V4S3Se2Te3 (P3m1)

This crystal was modelled from Mo4S3Se2Te3 (P3m1; itself made from MoS2 by substitution) by replacing Mo by V.

We optimised the atoms and lattice with plane-wave PBE+D3(BJ) in VASP, keeping the symmetry.

Computing times, on virtual CPUs of a shared server
Method | k-points | One run
PBE+D3(BJ) (VASP) | 10×10×1 | 4 min on 8 CPUs
One run is the wall time to compute the 12-atom cell from scratch, at fixed geometry with those k-points, plus any analysis of its bands, orbitals and charges, which differs between methods.

The density of states is a broadened average over interpolated bands, and can be 20% or more from the value at the Fermi level itself. The formation energy's elemental references include the S8 molecule. The spins were started parallel, and another order may lie lower.

Property | PBE+D3(BJ)
Formation energy (eV/atom) | −0.622
Spin moment per atom (μB) | 0.27
Volume per atom (Å³) | 19.59
Density of states within 0.4 eV of E_F (states/eV per atom) | 0.63

It has no band gap in PBE+D3(BJ), and the states at the Fermi level are mainly V d.

The crystal is trigonal (P3m1). Its primitive cell in POSCAR format:
V4S3Se2Te3
1.0
3.2978 0 0
-1.6489 2.856 0
0 0 24.9581
S Se V Te
3 2 4 3
Direct
0 0 0.3214
0.6667 0.3333 0.6857
0.6667 0.3333 0.5707
0 0 0.8
0 0 0.9273
0 0 0.1256
0.6667 0.3333 0.3748
0 0 0.6283
0.6667 0.3333 0.8633
0.6667 0.3333 0.2007
0 0 0.4513
0.6667 0.3333 0.051